Computed properties of La8CoPd3 (R-3m)

La8CoPd3 was built from La2Rh (R-3m) by replacing Rh by Pd, then replacing 25% of the Pd by Co in an ordered pattern.

Method
We optimised the atoms and lattice with plane-wave PBEsol in VASP, keeping the symmetry. We then ran r2SCAN (Quantum ESPRESSO) on the result. For comparison we relaxed it with the machine-learned potential MACE-MPA-0 and SOGGA (VASP).

Computing times, on virtual CPUs of a shared Intel Xeon server
Method | k-points | One run
PBEsol (VASP) | 5×5×5 | not given
SOGGA (VASP) | 5×5×5 | not given
r2SCAN (Quantum ESPRESSO) | 5×5×5 | 11 min on 12 CPUs
MACE-MPA-0 | n/a | under 1 s on 1 CPU
One run is the wall time to compute the 12-atom cell from scratch, at fixed geometry with those k-points, plus any analysis of its bands, orbitals and charges, which differs between methods.

A machine-learned potential finds that this structure, once disturbed, distorts and gains at least 35 meV per atom. The properties listed below are for a state with no moment on Co. SOGGA is a GGA for solids, which keeps the gradient expansion to second order. The density of states is a broadened average over interpolated bands, and can be 20% or more from the value at the Fermi level itself.

Structure
data_La8CoPd3
_symmetry_space_group_name_H-M 'R-3m'
_symmetry_Int_Tables_number 166
_cell_length_a 8.637
_cell_length_b 8.637
_cell_length_c 16.317
_cell_angle_alpha 90
_cell_angle_beta 90
_cell_angle_gamma 120
loop_
_atom_site_label
_atom_site_fract_x
_atom_site_fract_y
_atom_site_fract_z
Co1 0 0 0
Pd1 0 0.5 0
La1 0.1565 0.3129 0.0889
La2 0 0 0.247

Properties
Method | Formation energy (eV/atom) | Volume per atom (Å³) | Bulk modulus (GPa) | Density of states within 0.4 eV of E_F (states/eV per atom)
PBEsol | −0.320 | 29.28 | n/a | 1.17
MACE-MPA-0 | −0.391 | 32.74 | 30 | n/a
r2SCAN | n/a | n/a | n/a | 1.03
SOGGA | −0.275 | 28.53 | n/a | 1.14

It has no band gap in PBEsol.

Stability
At 0 K, MACE-MPA-0 finds no imaginary vibration at the zone centre.